Relaxed structures: Ni2AuIn

In Ni2AuIn, a fraction x of the Ni atoms was replaced by Ag. Every composition used one cell of 16 atoms with 8 of these sites, and the atoms and the lattice relaxed.

Ni2AuIn (Fm-3m), relaxed in r2SCAN (VASP):
{"group": "Fm-3m", "cell": {"a": 6.128}, "sites": [["Au", "4a", 0, 0, 0], ["In", "4b", 0, 0, 0.5], ["Ni", "8c", 0.25, 0.25, 0.25]]}

Ni2AuIn (Fm-3m), relaxed in PBEsol (VASP):
{"group": "Fm-3m", "cell": {"a": 6.092}, "sites": [["Au", "4a", 0, 0, 0], ["In", "4b", 0, 0, 0.5], ["Ni", "8c", 0.25, 0.25, 0.25]]}

Ni7AgAu4In4 (P-43m), unstable to distortion according to a learned potential, relaxed in PBEsol (VASP):
{"group": "P-43m", "cell": {"a": 6.158}, "sites": [["Ag", "1b", 0.5, 0.5, 0.5], ["Au", "4e", 0.2443, 0.2443, 0.7557], ["In", "4e", 0.2433, 0.2433, 0.2433], ["Ni", "1a", 0, 0, 0], ["Ni", "3c", 0, 0.5, 0.5], ["Ni", "3d", 0, 0, 0.5]]}

Ni3Ag5Au4In4 (P-43m), unstable to distortion according to a learned potential, relaxed in PBEsol (VASP):
{"group": "P-43m", "cell": {"a": 6.408}, "sites": [["Ag", "1a", 0, 0, 0], ["Ag", "1b", 0.5, 0.5, 0.5], ["Ag", "3d", 0, 0, 0.5], ["Au", "4e", 0.255, 0.255, 0.745], ["In", "4e", 0.2568, 0.2568, 0.2568], ["Ni", "3c", 0, 0.5, 0.5]]}

NiAg7Au4In4 (P-43m), unstable to distortion according to a learned potential, relaxed in PBEsol (VASP):
{"group": "P-43m", "cell": {"a": 6.528}, "sites": [["Ag", "1a", 0, 0, 0], ["Ag", "3c", 0, 0.5, 0.5], ["Ag", "3d", 0, 0, 0.5], ["Au", "4e", 0.2575, 0.2575, 0.2575], ["In", "4e", 0.26, 0.26, 0.74], ["Ni", "1b", 0.5, 0.5, 0.5]]}

Ag2AuIn (Fm-3m), relaxed in r2SCAN (VASP):
{"group": "Fm-3m", "cell": {"a": 6.658}, "sites": [["Ag", "8c", 0.25, 0.25, 0.25], ["Au", "4a", 0, 0, 0], ["In", "4b", 0, 0, 0.5]]}

Ag2AuIn (Fm-3m), relaxed in PBEsol (VASP):
{"group": "Fm-3m", "cell": {"a": 6.585}, "sites": [["Ag", "8c", 0.25, 0.25, 0.25], ["Au", "4a", 0, 0, 0], ["In", "4b", 0, 0, 0.5]]}
